Relaxed structures: RbKPdBr4

In RbKPdBr4, one Br atom in 16 was replaced by Cl or I. All runs used one cell of 28 atoms, in which the atoms and the lattice relaxed.

RbKPdBr4 (Pmmm), relaxed in HSE06:
{"group": "Pmmm", "cell": {"a": 4.491, "b": 7.499, "c": 7.722}, "sites": [["Br", "4v", 0.5, 0.2322, 0.2769], ["K", "1g", 0, 0.5, 0.5], ["Pd", "1d", 0.5, 0, 0.5], ["Rb", "1a", 0, 0, 0]]}

RbKPdBr4 (Pmmm), relaxed in r2SCAN+SOC:
{"group": "Pmmm", "cell": {"a": 4.408, "b": 7.439, "c": 7.658}, "sites": [["Br", "4v", 0.5, 0.2355, 0.2741], ["K", "1g", 0, 0.5, 0.5], ["Pd", "1d", 0.5, 0, 0.5], ["Rb", "1a", 0, 0, 0]]}

RbKPdBr4 (Pmmm), relaxed in PBE0:
{"group": "Pmmm", "cell": {"a": 4.487, "b": 7.497, "c": 7.72}, "sites": [["Br", "4v", 0.5, 0.2323, 0.2768], ["K", "1g", 0, 0.5, 0.5], ["Pd", "1d", 0.5, 0, 0.5], ["Rb", "1a", 0, 0, 0]]}

Cl substituting for Br in RbKPdBr4 (Pmmm), 1 in 16, relaxed in HSE06:
28
Lattice="0 7.437 7.6627 0 -7.5197 7.7432 8.9585 -7.4784 0.0403" pbc="T T T"
Br 2.24 -1.755 2.118
Br 6.723 -5.752 2.173
Pd 2.24 -0.011 3.838
Pd 6.708 -7.497 3.894
K 4.49 -3.753 3.867
Br 6.687 -9.239 5.614
Br 2.24 -5.756 5.607
Br 6.711 -5.758 5.619
Br 6.751 -1.761 5.573
Br 2.24 -1.746 5.553
Br 2.24 1.726 5.565
Rb 8.948 -7.519 7.737
Rb 4.49 -0.041 7.696
Rb 0.033 -7.477 7.78
Rb 4.447 -7.477 7.78
Br 2.24 -1.811 9.827
Br 6.716 -1.797 9.83
Br 2.24 1.675 9.826
Br 6.722 -9.276 9.871
Cl 2.24 -5.877 9.947
Br 6.714 -5.793 9.876
K 0.035 -3.84 11.54
K 4.444 -3.84 11.54
Pd 6.73 -7.538 11.597
K 8.947 -3.794 11.57
Pd 2.24 -0.066 11.55
Br 6.727 -5.799 13.322
Br 2.24 -1.802 13.276

Cl substituting for Br in RbKPdBr4 (Pmmm), 1 in 16, relaxed in PBEsol:
28
Lattice="0 7.2681 7.473 0 -7.3476 7.5503 8.7811 -7.3079 0.0386" pbc="T T T"
Br 2.195 -1.746 2.04
Br 6.583 -5.592 2.088
Pd 2.195 -0.011 3.745
Pd 6.57 -7.326 3.796
K 4.401 -3.666 3.772
Br 2.195 -1.736 5.447
Br 6.547 -9.057 5.504
Br 2.195 -5.593 5.494
Br 6.576 -5.596 5.508
Br 6.625 -1.749 5.465
Br 2.195 1.713 5.46
Rb 8.771 -7.349 7.542
Rb 4.401 -0.041 7.504
Rb 0.034 -7.304 7.589
Rb 4.357 -7.304 7.589
Br 6.591 -9.093 9.595
Br 6.589 -5.632 9.599
Br 2.195 -1.795 9.55
Br 6.581 -1.785 9.556
Br 2.195 1.669 9.551
Cl 2.195 -5.716 9.674
Pd 6.602 -7.365 11.308
K 0.034 -3.754 11.251
K 4.356 -3.754 11.251
K 8.77 -3.705 11.284
Pd 2.195 -0.062 11.261
Br 6.596 -5.636 13.02
Br 2.195 -1.787 12.974

Cl substituting for Br in RbKPdBr4 (Pmmm), 1 in 16, relaxed in r2SCAN:
28
Lattice="0 7.3717 7.5939 0 -7.4607 7.6805 8.7907 -7.4162 0.0433" pbc="T T T"
Br 6.592 -5.682 2.136
Br 2.198 -1.766 2.082
K 4.406 -3.722 3.837
Pd 2.198 -0.013 3.808
Pd 6.578 -7.437 3.865
Br 2.198 -1.759 5.528
Br 6.632 -1.772 5.547
Br 2.198 1.731 5.542
Br 6.554 -9.188 5.59
Br 2.198 -5.684 5.581
Br 6.584 -5.688 5.595
Rb 4.406 -0.046 7.629
Rb 8.78 -7.462 7.673
Rb 0.035 -7.415 7.72
Rb 4.361 -7.415 7.72
Br 2.198 -1.825 9.719
Br 6.589 -1.812 9.725
Br 2.198 1.681 9.72
Br 6.597 -9.228 9.769
Cl 2.198 -5.809 9.848
Br 6.594 -5.727 9.774
K 0.035 -3.816 11.44
K 4.361 -3.816 11.44
Pd 2.198 -0.07 11.45
Pd 6.608 -7.481 11.502
K 8.78 -3.767 11.474
Br 6.602 -5.732 13.233
Br 2.198 -1.815 13.182

Cl substituting for Br in RbKPdBr4 (Pmmm), 1 in 16, relaxed in r2SCAN+SOC:
28
Lattice="0 7.3725 7.5946 0 -7.462 7.6817 8.7905 -7.4173 0.0435" pbc="T T T"
Br 6.592 -5.683 2.137
Br 2.198 -1.767 2.082
K 4.406 -3.723 3.837
Pd 2.198 -0.013 3.808
Pd 6.578 -7.438 3.865
Br 2.198 -1.759 5.528
Br 6.632 -1.773 5.548
Br 2.198 1.732 5.543
Br 6.554 -9.19 5.591
Br 2.198 -5.685 5.582
Br 6.583 -5.688 5.597
Rb 4.406 -0.046 7.63
Rb 8.78 -7.463 7.674
Rb 0.035 -7.416 7.721
Rb 4.361 -7.416 7.721
Br 2.198 -1.826 9.72
Br 6.589 -1.813 9.726
Br 2.198 1.681 9.721
Br 6.597 -9.23 9.77
Cl 2.198 -5.81 9.85
Br 6.594 -5.727 9.775
K 0.035 -3.817 11.441
K 4.36 -3.817 11.441
Pd 6.608 -7.483 11.503
K 8.78 -3.768 11.475
Pd 2.198 -0.071 11.451
Br 6.602 -5.733 13.235
Br 2.198 -1.817 13.184

Cl substituting for Br in RbKPdBr4 (Pmmm), 1 in 16, relaxed in PBE0:
28
Lattice="0 7.4353 7.6594 0 -7.5172 7.7391 8.9492 -7.4763 0.0399" pbc="T T T"
Br 2.237 -1.755 2.117
Br 6.716 -5.75 2.17
Pd 2.237 -0.011 3.836
Pd 6.701 -7.495 3.892
K 4.486 -3.752 3.865
Br 6.68 -9.236 5.612
Br 2.237 -5.753 5.605
Br 6.704 -5.756 5.617
Br 6.744 -1.76 5.572
Br 2.237 -1.746 5.552
Br 2.237 1.726 5.563
Rb 8.939 -7.517 7.732
Rb 4.485 -0.04 7.693
Rb 0.033 -7.475 7.776
Rb 4.442 -7.475 7.776
Br 2.237 -1.81 9.821
Br 6.708 -1.797 9.825
Br 2.237 1.676 9.82
Br 6.716 -9.273 9.865
Cl 2.237 -5.875 9.941
Br 6.708 -5.791 9.869
K 0.035 -3.838 11.535
K 4.44 -3.838 11.535
Pd 2.237 -0.065 11.545
Pd 6.723 -7.536 11.591
K 8.938 -3.793 11.564
Br 6.72 -5.797 13.316
Br 2.237 -1.801 13.271

I substituting for Br in RbKPdBr4 (Pmmm), 1 in 16, relaxed in HSE06:
28
Lattice="0 7.61 7.829 0 -7.4701 7.6928 9.0242 -7.5401 -0.0681" pbc="T T T"
Br 6.752 -5.773 2.082
Br 2.256 -1.72 2.17
Pd 6.782 -7.509 3.807
K 0.019 -3.741 3.857
K 4.493 -3.741 3.857
K 8.974 -3.674 3.905
Pd 2.256 0.022 3.898
Br 6.818 -9.25 5.537
Br 2.256 -5.761 5.544
Br 6.778 -5.763 5.528
Br 2.256 -1.732 5.64
Br 6.719 -1.709 5.605
Br 2.256 1.774 5.616
Rb 4.561 -7.54 7.634
Rb 8.975 0 7.702
Rb 0.017 0.069 7.767
Rb 4.496 0.069 7.767
Br 6.784 -5.703 9.843
I 2.256 -5.605 9.757
Br 6.764 -9.187 9.85
Br 2.256 -1.618 9.922
Br 6.772 -1.647 9.918
Br 2.256 1.859 9.923
Pd 6.754 -7.439 11.568
Pd 2.256 0.117 11.644
K 4.563 -3.604 11.665
Br 6.758 -5.693 13.289
Br 2.256 -1.634 13.364

I substituting for Br in RbKPdBr4 (Pmmm), 1 in 16, relaxed in PBEsol:
28
Lattice="0 7.4358 7.6332 0 -7.2978 7.4991 8.8428 -7.3668 -0.067" pbc="T T T"
Br 6.628 -5.61 1.999
Br 2.211 -1.707 2.08
Pd 6.653 -7.336 3.712
K 0.018 -3.658 3.758
K 4.404 -3.658 3.758
K 8.795 -3.585 3.808
Pd 2.211 0.023 3.796
Br 6.691 -9.067 5.427
Br 2.211 -5.601 5.44
Br 6.645 -5.602 5.42
Br 2.211 -1.719 5.526
Br 6.573 -1.7 5.494
Br 2.211 1.767 5.501
Rb 4.47 -7.368 7.438
Rb 8.795 -0.001 7.505
Rb 0.015 0.07 7.575
Rb 4.406 0.07 7.575
I 2.211 -5.444 9.477
Br 6.625 -9.004 9.573
Br 6.637 -5.541 9.566
Br 2.211 -1.614 9.647
Br 6.639 -1.637 9.64
Br 2.211 1.845 9.645
Pd 6.611 -7.267 11.278
K 4.469 -3.516 11.374
Pd 2.211 0.114 11.355
Br 6.62 -5.533 12.986
Br 2.211 -1.627 13.061

I substituting for Br in RbKPdBr4 (Pmmm), 1 in 16, relaxed in r2SCAN:
28
Lattice="0 7.5565 7.7712 0 -7.4024 7.6212 8.8565 -7.4795 -0.075" pbc="T T T"
Br 6.631 -5.7 2.037
Br 2.214 -1.725 2.128
Pd 6.66 -7.445 3.768
K 0.018 -3.709 3.819
K 4.41 -3.709 3.819
K 8.808 -3.637 3.874
Pd 2.214 0.029 3.861
Br 6.701 -9.196 5.504
Br 2.214 -5.688 5.514
Br 6.653 -5.69 5.496
Br 2.214 -1.736 5.612
Br 6.583 -1.717 5.579
Br 2.214 1.791 5.587
Rb 4.478 -7.477 7.56
Rb 8.806 0.002 7.635
Rb 0.016 0.078 7.703
Rb 4.412 0.078 7.703
I 2.214 -5.523 9.643
Br 6.638 -9.126 9.741
Br 6.654 -5.623 9.733
Br 2.214 -1.617 9.823
Br 6.646 -1.647 9.816
Br 2.214 1.879 9.82
Pd 6.625 -7.368 11.465
Pd 2.214 0.129 11.549
K 4.477 -3.56 11.57
Br 6.632 -5.613 13.192
Br 2.214 -1.633 13.275

I substituting for Br in RbKPdBr4 (Pmmm), 1 in 16, relaxed in r2SCAN+SOC:
28
Lattice="0 7.5589 7.7732 0 -7.4023 7.6208 8.8562 -7.4806 -0.0762" pbc="T T T"
Br 6.631 -5.7 2.035
Br 2.214 -1.725 2.127
Pd 6.66 -7.446 3.768
K 0.019 -3.708 3.819
K 4.409 -3.708 3.819
K 8.807 -3.636 3.874
Pd 2.214 0.029 3.861
Br 6.702 -9.197 5.504
Br 2.214 -5.688 5.514
Br 6.653 -5.69 5.495
Br 2.214 -1.737 5.615
Br 6.582 -1.716 5.58
Br 2.214 1.794 5.587
Rb 4.479 -7.478 7.559
Rb 8.805 0.003 7.635
Rb 0.017 0.08 7.703
Rb 4.412 0.08 7.703
I 2.214 -5.521 9.641
Br 6.638 -9.126 9.74
Br 6.653 -5.621 9.732
Br 2.214 -1.616 9.824
Br 6.646 -1.646 9.816
Br 2.214 1.881 9.82
Pd 6.624 -7.367 11.465
K 4.477 -3.558 11.571
Pd 2.214 0.13 11.55
Br 6.632 -5.612 13.192
Br 2.214 -1.632 13.277

I substituting for Br in RbKPdBr4 (Pmmm), 1 in 16, relaxed in PBE0:
28
Lattice="0 7.6071 7.8244 0 -7.4688 7.6897 9.0149 -7.538 -0.0674" pbc="T T T"
Br 6.745 -5.771 2.081
Br 2.254 -1.719 2.167
Pd 6.775 -7.507 3.806
K 0.019 -3.74 3.856
K 4.488 -3.74 3.856
K 8.964 -3.673 3.903
Pd 2.254 0.022 3.896
Br 6.81 -9.248 5.535
Br 2.254 -5.76 5.545
Br 6.77 -5.762 5.527
Br 2.254 -1.733 5.638
Br 6.712 -1.71 5.602
Br 2.254 1.773 5.615
Rb 4.556 -7.538 7.631
Rb 8.967 0 7.699
Rb 0.016 0.068 7.763
Rb 4.491 0.068 7.763
Br 6.757 -9.185 9.844
Br 6.777 -5.702 9.838
I 2.254 -5.603 9.753
Br 2.254 -1.619 9.915
Br 6.766 -1.647 9.912
Br 2.254 1.858 9.918
Pd 6.748 -7.438 11.563
Pd 2.254 0.116 11.639
K 4.558 -3.604 11.66
Br 6.752 -5.693 13.284
Br 2.254 -1.636 13.358
